Relaxed structures: CrNi5

Films of CrNi5 with (110) faces were cut to different thicknesses. Each has the bulk's composition, and bare surfaces. Indices refer to the conventional cell of the ordered crystal (P4/mmm). On the cubic axes of the simpler crystal in which Cr and Ni aren't told apart, (110) is of the type {100}. The in-plane lattice was held at the bulk's, and all atoms relaxed.

The (110) surface of CrNi5 (P4/mmm), 3.5 Å film, spin-polarized, relaxed in PBEsol:
12
Lattice="10.5366 0 0 0 3.4512 0 0 0 14.7256" pbc="T T F"
Ni 3.548 1.726 6.543
Ni 6.988 1.726 6.543
Ni 1.813 0 6.565
Ni 5.268 0 6.558
Ni 8.724 0 6.565
Cr 0 1.726 6.657
Cr 0 0 8.069
Ni 3.548 0 8.183
Ni 6.988 0 8.183
Ni 1.813 1.726 8.161
Ni 5.268 1.726 8.168
Ni 8.724 1.726 8.161

The (110) surface of CrNi5 (P4/mmm), 5.2 Å film, spin-polarized, relaxed in PBEsol (doubtful):
18
Lattice="10.5366 0 0 0 3.4512 0 0 0 16.4512" pbc="T T F"
Ni 5.268 0 6.543
Cr 0 1.726 6.524
Ni 3.539 1.726 6.531
Ni 6.998 1.726 6.531
Ni 1.814 0 6.555
Ni 8.723 0 6.555
Cr 0 0 8.226
Ni 3.549 0 8.226
Ni 6.988 0 8.226
Ni 1.784 1.726 8.226
Ni 5.268 1.726 8.226
Ni 8.753 1.726 8.226
Ni 1.814 0 9.896
Ni 5.268 0 9.908
Ni 8.723 0 9.896
Cr 0 1.726 9.927
Ni 3.539 1.726 9.92
Ni 6.998 1.726 9.92

The (110) surface of CrNi5 (P4/mmm), 6.9 Å film, spin-polarized, relaxed in PBEsol (doubtful):
24
Lattice="10.5366 0 0 0 3.4512 0 0 0 18.1768" pbc="T T F"
Ni 5.268 0 6.54
Ni 3.541 1.726 6.535
Ni 6.995 1.726 6.535
Ni 1.813 0 6.56
Ni 8.723 0 6.56
Cr 0 1.726 6.559
Cr 0 0 8.132
Ni 3.543 0 8.218
Ni 6.994 0 8.218
Ni 1.762 1.726 8.225
Ni 5.268 1.726 8.209
Ni 8.774 1.726 8.225
Ni 1.762 0 9.952
Ni 5.268 0 9.968
Ni 8.774 0 9.952
Cr 0 1.726 10.045
Ni 3.543 1.726 9.959
Ni 6.994 1.726 9.959
Cr 0 0 11.617
Ni 3.541 0 11.641
Ni 6.995 0 11.641
Ni 1.813 1.726 11.617
Ni 5.268 1.726 11.637
Ni 8.723 1.726 11.617
